Relaxed structures: BaCu2SnSe4

In BaCu2SnSe4, one Sn atom in 4 was replaced by In or Pb. All runs used one cell of 32 atoms, in which the atoms and the lattice relaxed.

BaCu2SnSe4 (Ama2), relaxed in r2SCAN+rVV10 (our DFT code):
{"group": "Ama2", "cell": {"a": 11.03, "b": 11.235, "c": 6.743}, "sites": [["Ba", "4a", 0, 0, 0.0067], ["Cu", "8c", 0.1298, 0.22, 0.411], ["Se", "4b", 0.25, 0.062, 0.2597], ["Se", "4b", 0.25, 0.3901, 0.2833], ["Se", "8c", 0.0694, 0.2445, 0.7531], ["Sn", "4b", 0.25, 0.3515, 0.9114]]}

BaCu2SnSe4 (Ama2), relaxed in HSE12s (our DFT code):
{"group": "Ama2", "cell": {"a": 11.191, "b": 11.347, "c": 6.805}, "sites": [["Ba", "4a", 0, 0, 0], ["Cu", "8c", 0.1283, 0.2157, 0.413], ["Se", "4b", 0.25, 0.058, 0.2579], ["Se", "4b", 0.25, 0.3858, 0.2784], ["Se", "8c", 0.0722, 0.2499, 0.7578], ["Sn", "4b", 0.25, 0.3533, 0.9114]]}

BaCu2SnSe4 (Ama2), relaxed in HSE06 (VASP):
{"group": "Ama2", "cell": {"a": 11.146, "b": 11.316, "c": 6.797}, "sites": [["Ba", "4a", 0, 0, 0.0026], ["Cu", "8c", 0.1286, 0.2173, 0.4124], ["Se", "4b", 0.25, 0.0589, 0.2583], ["Se", "4b", 0.25, 0.3868, 0.2793], ["Se", "8c", 0.0713, 0.2482, 0.7565], ["Sn", "4b", 0.25, 0.3527, 0.9112]]}

In substituting for Sn in BaCu2SnSe4 (Ama2), 1 in 4, relaxed in r2SCAN (our DFT code):
32
Lattice="0 0.0252 6.7905 11.0148 0 0 0 11.4188 0.0417" pbc="T T T"
Ba 0.072 11.405 0.086
Ba 5.435 11.405 0.086
Se 6.268 2.89 1.739
Se 10.254 2.89 1.739
Se 2.754 0.752 1.797
Se 0.74 8.532 1.757
Se 4.767 8.532 1.757
Se 8.261 10.728 1.8
Se 2.754 4.461 1.917
Se 8.261 6.977 1.911
Sn 8.261 1.671 2.802
Cu 1.448 2.526 2.817
Cu 4.059 2.526 2.817
Cu 6.963 8.906 2.811
Cu 9.56 8.906 2.811
In 2.754 9.754 2.854
Ba 0.01 5.742 3.399
Ba 5.497 5.742 3.399
Se 0.754 2.863 5.125
Se 4.753 2.863 5.125
Se 6.259 8.604 5.126
Se 10.263 8.604 5.126
Se 8.261 5.021 5.182
Se 2.754 6.445 5.196
Se 8.261 1.295 5.326
Se 2.754 10.148 5.386
Cu 6.952 3.21 6.217
Cu 9.571 3.21 6.217
Sn 2.754 4.065 6.193
Sn 8.261 7.401 6.185
Cu 1.45 8.238 6.255
Cu 4.057 8.238 6.255

In substituting for Sn in BaCu2SnSe4 (Ama2), 1 in 4, relaxed in PBEsol (our DFT code):
32
Lattice="0 0.0179 6.6883 10.9909 0 0 0 11.1454 0.0297" pbc="T T T"
Ba 0.064 11.129 0.14
Ba 5.431 11.129 0.14
Se 2.748 0.757 1.74
Se 6.25 2.879 1.694
Se 10.236 2.879 1.694
Se 0.741 8.271 1.71
Se 4.754 8.271 1.71
Se 8.243 10.445 1.723
Se 2.748 4.413 1.946
Se 8.243 6.756 1.926
Cu 1.423 2.502 2.732
Cu 4.072 2.502 2.732
Cu 6.931 8.669 2.723
Cu 9.556 8.669 2.723
Sn 8.243 1.658 2.776
In 2.748 9.494 2.81
Ba 0.004 5.601 3.421
Ba 5.492 5.601 3.421
Se 0.747 2.721 5.03
Se 4.748 2.721 5.03
Se 6.238 8.455 5.022
Se 10.248 8.455 5.022
Se 8.243 4.871 5.069
Se 2.748 6.299 5.087
Se 8.243 1.204 5.299
Se 2.748 9.942 5.338
Cu 6.916 3.105 6.083
Cu 9.57 3.105 6.083
Sn 2.748 3.921 6.12
Sn 8.243 7.255 6.099
Cu 1.419 8.049 6.106
Cu 4.076 8.049 6.106

In substituting for Sn in BaCu2SnSe4 (Ama2), 1 in 4, relaxed in HSE06 (our DFT code):
32
Lattice="0 0.0241 6.8109 11.0647 0 0 0 11.4258 0.0399" pbc="T T T"
Ba 0.089 0.004 0.027
Ba 5.443 0.004 0.027
Se 2.766 0.728 1.778
Se 6.319 2.869 1.756
Se 10.278 2.869 1.756
Se 0.746 8.562 1.803
Se 4.786 8.562 1.803
Se 8.299 10.766 1.771
Se 2.766 4.463 1.901
Se 8.299 6.996 1.881
Sn 8.299 1.671 2.815
Cu 1.441 2.496 2.816
Cu 4.091 2.496 2.816
Cu 6.997 8.948 2.823
Cu 9.6 8.948 2.823
In 2.766 9.785 2.891
Ba 0.012 5.724 3.393
Ba 5.52 5.724 3.393
Se 0.782 2.886 5.151
Se 4.75 2.886 5.151
Se 8.299 5.05 5.168
Se 2.766 6.416 5.189
Se 6.289 8.576 5.154
Se 10.308 8.576 5.154
Se 8.299 1.297 5.319
Se 2.766 10.145 5.417
Cu 6.964 3.236 6.226
Cu 9.633 3.236 6.226
Sn 2.766 4.071 6.216
Sn 8.299 7.394 6.188
Cu 1.453 8.207 6.31
Cu 4.08 8.207 6.31

Pb substituting for Sn in BaCu2SnSe4 (Ama2), 1 in 4, relaxed in r2SCAN (our DFT code):
32
Lattice="0 0.0054 6.8092 11.1278 0 0 0 11.356 0.009" pbc="T T T"
Ba -0.001 0.002 0.059
Ba 5.565 0.002 0.059
Se 6.343 2.886 1.728
Se 10.349 2.886 1.728
Se 0.685 8.402 1.685
Se 4.879 8.402 1.685
Se 2.782 0.773 1.78
Se 8.346 10.667 1.799
Se 2.782 4.417 1.92
Se 8.346 6.933 1.892
Sn 8.346 1.688 2.801
Cu 1.445 2.52 2.806
Cu 4.118 2.52 2.806
Cu 7.028 8.83 2.769
Cu 9.663 8.83 2.769
Pb 2.782 9.633 2.838
Ba 5.568 5.677 3.451
Ba 11.123 5.677 3.451
Se 0.775 2.813 5.133
Se 4.789 2.813 5.133
Se 6.352 8.577 5.101
Se 10.34 8.577 5.101
Se 8.346 4.979 5.197
Se 2.782 6.404 5.21
Se 8.346 1.298 5.327
Se 2.782 10.083 5.481
Cu 7.004 3.181 6.215
Cu 9.687 3.181 6.215
Sn 2.782 4.017 6.199
Sn 8.346 7.366 6.178
Cu 1.411 8.198 6.222
Cu 4.153 8.198 6.222

Pb substituting for Sn in BaCu2SnSe4 (Ama2), 1 in 4, relaxed in PBEsol (our DFT code):
32
Lattice="0 0.002 6.7123 11.0578 0 0 0 11.1198 0.0034" pbc="T T T"
Ba 5.536 0 0.117
Ba 11.051 0 0.117
Se 0.669 8.181 1.643
Se 4.86 8.181 1.643
Se 2.764 0.758 1.701
Se 6.286 2.876 1.687
Se 10.3 2.876 1.687
Se 8.293 10.425 1.732
Se 2.764 4.379 1.933
Se 8.293 6.725 1.91
Cu 1.433 2.484 2.737
Cu 4.095 2.484 2.737
Cu 6.984 8.628 2.713
Cu 9.602 8.628 2.713
Sn 8.293 1.68 2.771
Pb 2.764 9.397 2.814
Ba 5.533 5.559 3.459
Ba 11.054 5.559 3.459
Se 0.755 2.696 5.042
Se 4.774 2.696 5.042
Se 6.293 8.445 5.015
Se 10.294 8.445 5.015
Se 8.293 4.855 5.081
Se 2.764 6.286 5.089
Se 8.293 1.214 5.292
Se 2.764 9.952 5.439
Cu 6.956 3.095 6.099
Cu 9.631 3.095 6.099
Sn 2.764 3.9 6.121
Sn 8.293 7.237 6.107
Cu 1.413 8.046 6.1
Cu 4.115 8.046 6.1

Pb substituting for Sn in BaCu2SnSe4 (Ama2), 1 in 4, relaxed in r2SCAN+rVV10 (our DFT code):
32
Lattice="0 0.0048 6.7644 11.0747 0 0 0 11.225 0.0081" pbc="T T T"
Ba 5.542 0.002 0.076
Ba 11.07 0.002 0.076
Se 2.769 0.755 1.744
Se 6.311 2.877 1.717
Se 10.301 2.877 1.717
Se 0.683 8.28 1.666
Se 4.854 8.28 1.666
Se 8.306 10.543 1.769
Se 2.769 4.4 1.92
Se 8.306 6.816 1.892
Cu 6.993 8.73 2.744
Cu 9.619 8.73 2.744
Sn 8.306 1.682 2.794
Cu 1.438 2.485 2.781
Cu 4.099 2.485 2.781
Pb 2.769 9.5 2.83
Ba 5.542 5.611 3.448
Ba 11.07 5.611 3.448
Se 0.77 2.754 5.1
Se 4.767 2.754 5.1
Se 8.306 4.923 5.142
Se 6.318 8.505 5.065
Se 10.294 8.505 5.065
Se 2.769 6.328 5.151
Se 8.306 1.252 5.306
Se 2.769 10.012 5.449
Sn 8.306 7.297 6.149
Cu 6.969 3.152 6.168
Cu 9.643 3.152 6.168
Sn 2.769 3.956 6.171
Cu 1.411 8.103 6.165
Cu 4.126 8.103 6.165

Pb substituting for Sn in BaCu2SnSe4 (Ama2), 1 in 4, relaxed in HSE12s (our DFT code):
32
Lattice="0 0.0018 6.824 11.2159 0 0 0 11.3489 0.0031" pbc="T T T"
Ba 5.617 0.006 0.015
Ba 11.207 0.006 0.015
Se 2.804 0.702 1.743
Se 0.742 8.467 1.729
Se 4.866 8.467 1.729
Se 6.419 2.842 1.759
Se 10.405 2.842 1.759
Se 8.412 10.701 1.766
Se 2.804 4.395 1.889
Se 8.412 6.952 1.883
Sn 8.412 1.676 2.81
Cu 1.44 2.459 2.817
Cu 4.168 2.459 2.817
Cu 7.067 8.887 2.809
Cu 9.757 8.887 2.809
Pb 2.804 9.648 2.847
Ba 5.612 5.67 3.415
Ba 11.212 5.67 3.415
Se 0.811 2.843 5.17
Se 4.797 2.843 5.17
Se 8.412 5.018 5.172
Se 2.804 6.342 5.17
Se 6.423 8.519 5.159
Se 10.401 8.519 5.159
Se 8.412 1.305 5.308
Se 2.804 10.068 5.426
Cu 7.043 3.231 6.232
Cu 9.781 3.231 6.232
Sn 2.804 4.016 6.216
Sn 8.412 7.345 6.21
Cu 1.425 8.125 6.237
Cu 4.183 8.125 6.237

Pb substituting for Sn in BaCu2SnSe4 (Ama2), 1 in 4, relaxed in HSE06 (VASP):
32
Lattice="0 0.0014 6.8187 11.1765 0 0 0 11.3264 0.0024" pbc="T T T"
Ba 5.596 0.005 0.035
Ba 11.169 0.005 0.035
Se 2.794 0.718 1.746
Se 6.388 2.856 1.748
Se 10.377 2.856 1.748
Se 0.727 8.425 1.716
Se 4.861 8.425 1.716
Se 8.382 10.668 1.768
Se 2.794 4.396 1.896
Se 8.382 6.929 1.885
Sn 8.382 1.679 2.805
Cu 1.44 2.475 2.811
Cu 4.148 2.475 2.811
Cu 7.045 8.848 2.797
Cu 9.72 8.848 2.797
Pb 2.794 9.623 2.84
Ba 5.592 5.658 3.433
Ba 11.173 5.658 3.433
Se 6.391 8.522 5.142
Se 10.374 8.522 5.142
Se 0.798 2.819 5.157
Se 4.79 2.819 5.157
Se 8.382 4.996 5.172
Se 2.794 6.341 5.175
Se 8.382 1.293 5.31
Se 2.794 10.055 5.433
Cu 7.024 3.204 6.223
Cu 9.741 3.204 6.223
Sn 2.794 4 6.209
Sn 8.382 7.337 6.199
Cu 1.423 8.131 6.23
Cu 4.166 8.131 6.23
